Relaxed structures: Cu2HgSnSe4

In Cu2HgSnSe4, one Cu atom in 8 was replaced by Si or Mo. All runs used one cell of 32 atoms, in which the atoms and the lattice relaxed.

Si substituting for Cu in Cu2HgSnSe4 (I-42m), 1 in 8, relaxed in r2SCAN:
{"group": "I-4", "cell": {"a": 8.313, "c": 23.684}, "sites": [["Cu", "2b", 0, 0, 0.5], ["Cu", "2c", 0, 0.5, 0.25], ["Cu", "2d", 0, 0.5, 0.75], ["Cu", "4e", 0, 0, 0.2539], ["Cu", "4f", 0, 0.5, 0.5093], ["Hg", "8g", 0.2204, 0.7424, 0.6328], ["Se", "8g", 0.0019, 0.2456, 0.5539], ["Se", "8g", 0.0027, 0.7463, 0.3038], ["Se", "8g", 0.0077, 0.7525, 0.8006], ["Se", "8g", 0.0154, 0.7607, 0.0508], ["Si", "2a", 0, 0, 0], ["Sn", "8g", 0.248, 0.7517, 0.8747]]}

Si substituting for Cu in Cu2HgSnSe4 (I-42m), 1 in 8, relaxed in PBEsol:
{"group": "I-4", "cell": {"a": 8.241, "c": 23.469}, "sites": [["Cu", "2b", 0, 0, 0.5], ["Cu", "2c", 0, 0.5, 0.25], ["Cu", "2d", 0, 0.5, 0.75], ["Cu", "4e", 0, 0, 0.2543], ["Cu", "4f", 0, 0.5, 0.5077], ["Hg", "8g", 0.2281, 0.7418, 0.6304], ["Se", "8g", 0.0002, 0.246, 0.5531], ["Se", "8g", 0.0005, 0.2539, 0.3034], ["Se", "8g", 0.0043, 0.7529, 0.7998], ["Se", "8g", 0.0119, 0.7558, 0.0511], ["Si", "2a", 0, 0, 0], ["Sn", "8g", 0.2477, 0.7483, 0.8738]]}

Mo substituting for Cu in Cu2HgSnSe4 (I-42m), 1 in 8, relaxed in r2SCAN:
{"group": "I-4", "cell": {"a": 8.308, "c": 23.427}, "sites": [["Cu", "2b", 0, 0, 0.5], ["Cu", "2c", 0, 0.5, 0.25], ["Cu", "2d", 0, 0.5, 0.75], ["Cu", "4e", 0, 0, 0.249], ["Cu", "4f", 0, 0.5, 0.5031], ["Hg", "8g", 0.2282, 0.7451, 0.6293], ["Mo", "2a", 0, 0, 0], ["Se", "8g", 0.0003, 0.7506, 0.3025], ["Se", "8g", 0.0063, 0.7503, 0.0535], ["Se", "8g", 0.0096, 0.7494, 0.8031], ["Se", "8g", 0.0101, 0.2485, 0.5536], ["Sn", "8g", 0.2446, 0.7471, 0.3736]]}

Mo substituting for Cu in Cu2HgSnSe4 (I-42m), 1 in 8, relaxed in PBEsol:
{"group": "I-4", "cell": {"a": 8.236, "c": 23.294}, "sites": [["Cu", "2b", 0, 0, 0.5], ["Cu", "2c", 0, 0.5, 0.25], ["Cu", "2d", 0, 0.5, 0.75], ["Cu", "4e", 0, 0, 0.2488], ["Cu", "4f", 0, 0.5, 0.5024], ["Hg", "8g", 0.2268, 0.7448, 0.629], ["Mo", "2a", 0, 0, 0], ["Se", "8g", 0.0028, 0.2492, 0.3015], ["Se", "8g", 0.0076, 0.7493, 0.8024], ["Se", "8g", 0.0085, 0.249, 0.5524], ["Se", "8g", 0.0098, 0.7507, 0.0532], ["Sn", "8g", 0.2438, 0.7472, 0.3734]]}
